Relaxed structures: Zr3Cu

A uniaxial stress strained Zr3Cu along [111]. Positive strain is tensile. The atoms and the rest of the lattice relaxed, so that the only stress is the imposed one.

Zr3Cu (Pm-3m), unstable to distortion according to a learned potential, relaxed in MS2 (GPAW):
{"group": "Pm-3m", "cell": {"a": 4.28}, "sites": [["Cu", "1a", 0, 0, 0], ["Zr", "3c", 0, 0.5, 0.5]]}

Zr3Cu (Pm-3m), unstable to distortion according to a learned potential, relaxed in revPBE (SIESTA):
{"group": "Pm-3m", "cell": {"a": 4.342}, "sites": [["Cu", "1a", 0, 0, 0], ["Zr", "3c", 0, 0.5, 0.5]]}

Zr3Cu (Pm-3m), -0.5% uniaxial strain along [111], relaxed in r2SCAN (VASP):
{"group": "R-3m", "cell": {"a": 6.096, "c": 7.414}, "sites": [["Cu", "3a", 0, 0, 0], ["Zr", "9e", 0, 0.5, 0]]}

Zr3Cu (Pm-3m), -0.5% uniaxial strain along [111], relaxed in PBEsol (VASP):
{"group": "R-3m", "cell": {"a": 6.024, "c": 7.327}, "sites": [["Cu", "3a", 0, 0, 0], ["Zr", "9e", 0, 0.5, 0]]}

Zr3Cu (Pm-3m), -0.5% uniaxial strain along [111], relaxed in revPBE (SIESTA):
{"group": "R-3m", "cell": {"a": 6.152, "c": 7.483}, "sites": [["Cu", "3a", 0, 0, 0], ["Zr", "9e", 0, 0.5, 0]]}

Zr3Cu (Pm-3m), -1% uniaxial strain along [111], relaxed in r2SCAN (VASP):
{"group": "R-3m", "cell": {"a": 6.108, "c": 7.377}, "sites": [["Cu", "3a", 0, 0, 0], ["Zr", "9e", 0, 0.5, 0]]}

Zr3Cu (Pm-3m), -1% uniaxial strain along [111], relaxed in PBEsol (VASP):
{"group": "R-3m", "cell": {"a": 6.035, "c": 7.29}, "sites": [["Cu", "3a", 0, 0, 0], ["Zr", "9e", 0, 0.5, 0]]}

Zr3Cu (Pm-3m), -1% uniaxial strain along [111], relaxed in revPBE (SIESTA):
{"group": "R-3m", "cell": {"a": 6.163, "c": 7.445}, "sites": [["Cu", "3a", 0, 0, 0], ["Zr", "9e", 0, 0.5, 0]]}

Zr3Cu (Pm-3m), -1.5% uniaxial strain along [111], relaxed in r2SCAN (VASP):
{"group": "R-3m", "cell": {"a": 6.121, "c": 7.339}, "sites": [["Cu", "3a", 0, 0, 0], ["Zr", "9e", 0, 0.5, 0]]}

Zr3Cu (Pm-3m), -1.5% uniaxial strain along [111], relaxed in PBEsol (VASP):
{"group": "R-3m", "cell": {"a": 6.046, "c": 7.253}, "sites": [["Cu", "3a", 0, 0, 0], ["Zr", "9e", 0, 0.5, 0]]}

Zr3Cu (Pm-3m), -1.5% uniaxial strain along [111], relaxed in MS2 (GPAW):
{"group": "R-3m", "cell": {"a": 6.086, "c": 7.302}, "sites": [["Cu", "3a", 0, 0, 0], ["Zr", "9e", 0, 0.5, 0]]}

Zr3Cu (Pm-3m), -1.5% uniaxial strain along [111], relaxed in revPBE (SIESTA):
{"group": "R-3m", "cell": {"a": 6.174, "c": 7.408}, "sites": [["Cu", "3a", 0, 0, 0], ["Zr", "9e", 0, 0.5, 0]]}

Zr3Cu (Pm-3m), -1.5% uniaxial strain along [111], other dimensions held, relaxed in r2SCAN (VASP):
{"group": "R-3m", "cell": {"a": 6.084, "c": 7.339}, "sites": [["Cu", "3a", 0, 0, 0], ["Zr", "9e", 0, 0.5, 0]]}

Zr3Cu (Pm-3m), -1.5% uniaxial strain along [111], other dimensions held, relaxed in PBEsol (VASP):
{"group": "R-3m", "cell": {"a": 6.012, "c": 7.253}, "sites": [["Cu", "3a", 0, 0, 0], ["Zr", "9e", 0, 0.5, 0]]}

Zr3Cu (Pm-3m), -1.5% uniaxial strain along [111], other dimensions held, relaxed in revPBE (SIESTA):
{"group": "R-3m", "cell": {"a": 6.141, "c": 7.408}, "sites": [["Cu", "3a", 0, 0, 0], ["Zr", "9e", 0, 0.5, 0]]}
